Relaxed structures: AlBiO4

Films of AlBiO4 with (100) faces were cut to different thicknesses. Each has the bulk's composition, and bare surfaces. Indices refer to the conventional cell of the ordered crystal (Cmmm). On the tetragonal axes of the simpler crystal in which Al and Bi aren't told apart, (100) is of the type {110}. The in-plane lattice was held at the bulk's, and all atoms relaxed.

AlBiO4 (Cmmm), relaxed in r2SCAN+D3(BJ)-ATM:
{"group": "Cmmm", "cell": {"a": 6.452, "b": 6.539, "c": 3.156}, "sites": [["Al", "2c", 0, 0.5, 0.5], ["Bi", "2a", 0, 0, 0], ["O", "4g", 0.1806, 0.5, 0], ["O", "4j", 0, 0.212, 0.5]]}

The (100) surface of AlBiO4 (Cmmm), 6.5 Å film, relaxed in r2SCAN:
12
Lattice="6.5549 0 0 0 3.1603 0 0 0 18.5592" pbc="T T F"
O 0 0 6.361
Al 0 1.58 7.196
O 1.938 1.58 7.33
O 4.617 1.58 7.33
Bi 3.277 0 7.872
O 0 0 8.649
O 3.277 0 9.91
Bi 0 0 10.687
O 1.339 1.58 11.229
O 5.215 1.58 11.229
Al 3.277 1.58 11.363
O 3.277 0 12.198

The (100) surface of AlBiO4 (Cmmm), 6.5 Å film, relaxed in PBEsol:
12
Lattice="6.5774 0 0 0 3.1699 0 0 0 18.5592" pbc="T T F"
O 0 0 6.375
Al 0 1.585 7.235
O 1.942 1.585 7.306
O 4.635 1.585 7.306
Bi 3.289 0 7.868
O 0 0 8.631
O 3.289 0 9.928
Bi 0 0 10.691
O 1.347 1.585 11.253
Al 3.289 1.585 11.324
O 5.231 1.585 11.253
O 3.289 0 12.184

The (100) surface of AlBiO4 (Cmmm), 6.5 Å film, relaxed in r2SCAN+D3(BJ)-ATM:
12
Lattice="6.5393 0 0 0 3.1546 0 0 0 18.5592" pbc="T T F"
O 0 0 6.358
Al 0 1.577 7.196
O 1.933 1.577 7.333
O 4.606 1.577 7.333
Bi 3.27 0 7.878
O 0 0 8.645
O 3.27 0 9.914
Bi 0 0 10.681
O 1.336 1.577 11.226
O 5.203 1.577 11.226
Al 3.27 1.577 11.363
O 3.27 0 12.201

The (100) surface of AlBiO4 (Cmmm), 9.7 Å film, relaxed in r2SCAN:
18
Lattice="6.5549 0 0 0 3.1603 0 0 0 21.7972" pbc="T T F"
O 0 0 6.513
O 1.923 1.58 7.293
O 4.632 1.58 7.293
Al 0 1.58 7.453
Bi 3.277 0 7.7
O 0 0 8.822
O 3.277 0 9.72
Bi 0 0 10.899
O 1.433 1.58 10.899
Al 3.277 1.58 10.899
O 5.121 1.58 10.899
O 3.277 0 12.077
O 0 0 12.975
Bi 3.277 0 14.097
Al 0 1.58 14.344
O 1.923 1.58 14.504
O 4.632 1.58 14.504
O 0 0 15.285

The (100) surface of AlBiO4 (Cmmm), 9.7 Å film, relaxed in PBEsol:
18
Lattice="6.5774 0 0 0 3.1699 0 0 0 21.7972" pbc="T T F"
O 0 0 6.519
O 1.92 1.585 7.26
O 4.657 1.585 7.26
Al 0 1.585 7.477
Bi 3.289 0 7.691
O 0 0 8.804
O 3.289 0 9.727
Bi 0 0 10.899
O 1.437 1.585 10.899
Al 3.289 1.585 10.899
O 5.14 1.585 10.899
O 3.289 0 12.07
O 0 0 12.993
Bi 3.289 0 14.106
Al 0 1.585 14.321
O 1.92 1.585 14.537
O 4.657 1.585 14.537
O 0 0 15.278

The (100) surface of AlBiO4 (Cmmm), 9.7 Å film, relaxed in r2SCAN+D3(BJ)-ATM:
18
Lattice="6.5393 0 0 0 3.1546 0 0 0 21.7972" pbc="T T F"
O 0 0 6.515
O 1.917 1.577 7.298
O 4.622 1.577 7.298
Al 0 1.577 7.458
Bi 3.27 0 7.705
O 0 0 8.824
O 3.27 0 9.722
Bi 0 0 10.899
O 1.43 1.577 10.899
Al 3.27 1.577 10.899
O 5.109 1.577 10.899
O 3.27 0 12.075
O 0 0 12.973
Bi 3.27 0 14.092
Al 0 1.577 14.339
O 1.917 1.577 14.499
O 4.622 1.577 14.499
O 0 0 15.282

The (100) surface of AlBiO4 (Cmmm), 13.0 Å film, relaxed in r2SCAN:
24
Lattice="6.5549 0 0 0 3.1603 0 0 0 25.0352" pbc="T T F"
O 0 0 6.442
O 1.934 1.58 7.304
O 4.621 1.58 7.304
Al 0 1.58 7.363
Bi 3.277 0 7.768
O 0 0 8.748
O 3.277 0 9.783
Bi 0 0 10.806
O 1.41 1.58 10.892
O 5.145 1.58 10.892
Al 3.277 1.58 11.04
O 3.277 0 12.137
O 0 0 12.898
Al 0 1.58 13.996
O 1.868 1.58 14.143
O 4.687 1.58 14.143
Bi 3.277 0 14.229
O 0 0 15.252
O 3.277 0 16.287
Bi 0 0 17.267
O 1.344 1.58 17.732
Al 3.277 1.58 17.673
O 5.211 1.58 17.732
O 3.277 0 18.593

The (100) surface of AlBiO4 (Cmmm), 13.0 Å film, relaxed in PBEsol:
24
Lattice="6.5774 0 0 0 3.1699 0 0 0 25.0352" pbc="T T F"
O 0 0 6.449
O 1.934 1.585 7.269
O 4.644 1.585 7.269
Al 0 1.585 7.394
Bi 3.289 0 7.758
O 0 0 8.731
O 3.289 0 9.786
Bi 0 0 10.809
O 1.416 1.585 10.887
O 5.162 1.585 10.887
Al 3.289 1.585 11.031
O 3.289 0 12.126
O 0 0 12.909
Al 0 1.585 14.004
O 1.873 1.585 14.148
O 4.704 1.585 14.148
Bi 3.289 0 14.226
O 0 0 15.249
O 3.289 0 16.304
Bi 0 0 17.278
Al 3.289 1.585 17.641
O 1.355 1.585 17.767
O 5.222 1.585 17.767
O 3.289 0 18.587

The (100) surface of AlBiO4 (Cmmm), 13.0 Å film, relaxed in r2SCAN+D3(BJ)-ATM:
24
Lattice="6.5393 0 0 0 3.1546 0 0 0 25.0352" pbc="T T F"
O 0 0 6.446
O 1.928 1.577 7.312
O 4.611 1.577 7.312
Al 0 1.577 7.37
Bi 3.27 0 7.778
O 0 0 8.752
O 3.27 0 9.79
Bi 0 0 10.808
O 1.407 1.577 10.895
O 5.132 1.577 10.895
Al 3.27 1.577 11.043
O 3.27 0 12.14
O 0 0 12.895
Al 0 1.577 13.992
O 1.863 1.577 14.14
O 4.677 1.577 14.14
Bi 3.27 0 14.227
O 0 0 15.245
O 3.27 0 16.283
Bi 0 0 17.257
O 1.342 1.577 17.724
Al 3.27 1.577 17.665
O 5.198 1.577 17.724
O 3.27 0 18.589
